Cubic Co2CuSn from first principles

This crystal was derived from Ni2CuSn (Fm-3m) by replacing Ni by Co.

The geometry is from r2SCAN (VASP, 500 eV cutoff) under symmetry constraints. Single-point runs followed with all-electron PBEsol+SOC (Elk). Values from PBEsol (GPAW) and the machine-learned potential SevenNet-0 follow a separate relaxation.

Computing times, on virtual CPUs of a shared Intel Xeon server
Method | k-points | One run
r2SCAN (VASP) | 11×11×11 | not given
r2SCAN (GPAW) | 11×11×11 | 2 min on 2 CPUs
PBEsol (GPAW) | 11×11×11 | 50 s on 2 CPUs
PBEsol+SOC (Elk) | 11×11×11 | not given
r2SCAN+rVV10 (VASP) | 11×11×11 | not given
SevenNet-0 | n/a | under 1 s on 1 CPU
One run is the wall time to compute the 4-atom cell from scratch, at fixed geometry with those k-points, plus any analysis of its bands, orbitals and charges, which differs between methods.

The properties listed below are for a state with no moment on Co. The Fermi velocity is from interpolated bands, which at times puts it 10 to 20% too low. The density of states is a broadened average over interpolated bands, and can be 20% or more from the value at the Fermi level itself.

{"space_group": "Fm-3m (No. 225)", "abc_angstrom": [5.877, 5.877, 5.877], "angles": [90, 90, 90], "sites": [["Co", "8c", 0.25, 0.25, 0.25], ["Cu", "4a", 0, 0, 0], ["Sn", "4b", 0, 0, 0.5]]}

Property | Method and value
Formation energy (eV/atom) | r2SCAN gives 0.213, PBEsol gives 0.035, SevenNet-0 gives 0.045
Volume per atom (Å³) | r2SCAN gives 12.69, PBEsol gives 12.56, SevenNet-0 gives 13.14
Bulk modulus (GPa) | SevenNet-0 gives 177
Density of states at E_F (states/eV per atom) | r2SCAN gives 0.66, PBEsol gives 0.85, PBEsol+SOC gives 0.87
Highest phonon at Γ (cm⁻¹) | r2SCAN gives 251, PBEsol gives 253, SevenNet-0 gives 201
Mean Fermi velocity (10⁵ m/s) | r2SCAN gives 3.1, PBEsol gives 2.5, PBEsol+SOC gives 2.4

It has no band gap in r2SCAN, and the states at the Fermi level are mainly Co d.

At 0 K, r2SCAN finds no imaginary vibration at the zone centre. In r2SCAN it is unstable against its elements.